Relaxed structures: Ba2SrTi3O9

Biaxial strain was applied to Ba2SrTi3O9 in the (100) plane. Positive strain is tensile. The atoms and the rest of the lattice relaxed, so that the only stress is the imposed one.

Ba2SrTi3O9 (P4mm), -1.5% biaxial strain in the (100) plane, relaxed in PBEsol (Quantum ESPRESSO):
{"group": "Pmm2", "cell": {"a": 3.88, "b": 3.98, "c": 11.831}, "sites": [["Ba", "1d", 0.5, 0.5, 0.4717], ["Ba", "1d", 0.5, 0.5, 0.8101], ["O", "1a", 0, 0, 0.1443], ["O", "1a", 0, 0, 0.4778], ["O", "1a", 0, 0, 0.8151], ["O", "1b", 0, 0.5, 0.3034], ["O", "1b", 0, 0.5, 0.6439], ["O", "1b", 0, 0.5, 0.9848], ["O", "1c", 0.5, 0, 0.306], ["O", "1c", 0.5, 0, 0.6453], ["O", "1c", 0.5, 0, 0.9852], ["Sr", "1d", 0.5, 0.5, 0.1396], ["Ti", "1a", 0, 0, 0.2999], ["Ti", "1a", 0, 0, 0.6374], ["Ti", "1a", 0, 0, 0.9754]]}

Ba2SrTi3O9 (P4mm), +1.5% biaxial strain in the (100) plane, relaxed in PBEsol (Quantum ESPRESSO):
{"group": "Pmm2", "cell": {"a": 3.901, "b": 3.999, "c": 12.192}, "sites": [["Ba", "1d", 0.5, 0.5, 0.1922], ["Ba", "1d", 0.5, 0.5, 0.531], ["O", "1a", 0, 0, 0.1791], ["O", "1a", 0, 0, 0.5178], ["O", "1a", 0, 0, 0.8537], ["O", "1b", 0, 0.5, 0.0136], ["O", "1b", 0, 0.5, 0.3551], ["O", "1b", 0, 0.5, 0.6957], ["O", "1c", 0.5, 0, 0.0123], ["O", "1c", 0.5, 0, 0.3528], ["O", "1c", 0.5, 0, 0.6922], ["Sr", "1d", 0.5, 0.5, 0.8647], ["Ti", "1a", 0, 0, 0.0273], ["Ti", "1a", 0, 0, 0.3671], ["Ti", "1a", 0, 0, 0.7054]]}

Ba2SrTi3O9 (P4mm), +3% biaxial strain in the (100) plane, relaxed in PBEsol (Quantum ESPRESSO):
{"group": "Pmm2", "cell": {"a": 3.863, "b": 4.058, "c": 12.372}, "sites": [["Ba", "1d", 0.5, 0.5, 0.1935], ["Ba", "1d", 0.5, 0.5, 0.5328], ["O", "1a", 0, 0, 0.1761], ["O", "1a", 0, 0, 0.5158], ["O", "1a", 0, 0, 0.8528], ["O", "1b", 0, 0.5, 0.0133], ["O", "1b", 0, 0.5, 0.3558], ["O", "1b", 0, 0.5, 0.6972], ["O", "1c", 0.5, 0, 0.0103], ["O", "1c", 0.5, 0, 0.3506], ["O", "1c", 0.5, 0, 0.6897], ["Sr", "1d", 0.5, 0.5, 0.8672], ["Ti", "1a", 0, 0, 0.028], ["Ti", "1a", 0, 0, 0.3689], ["Ti", "1a", 0, 0, 0.7078]]}

Ba2SrTi3O9 (P4mm), +3% biaxial strain in the (100) plane, other dimensions held, relaxed in PBEsol (Quantum ESPRESSO):
{"group": "Pmm2", "cell": {"a": 3.939, "b": 4.058, "c": 12.372}, "sites": [["Ba", "1d", 0.5, 0.5, 0.1936], ["Ba", "1d", 0.5, 0.5, 0.5328], ["O", "1a", 0, 0, 0.1757], ["O", "1a", 0, 0, 0.5154], ["O", "1a", 0, 0, 0.8525], ["O", "1b", 0, 0.5, 0.0127], ["O", "1b", 0, 0.5, 0.3548], ["O", "1b", 0, 0.5, 0.6957], ["O", "1c", 0.5, 0, 0.0112], ["O", "1c", 0.5, 0, 0.352], ["O", "1c", 0.5, 0, 0.6916], ["Sr", "1d", 0.5, 0.5, 0.8675], ["Ti", "1a", 0, 0, 0.0278], ["Ti", "1a", 0, 0, 0.3688], ["Ti", "1a", 0, 0, 0.7077]]}
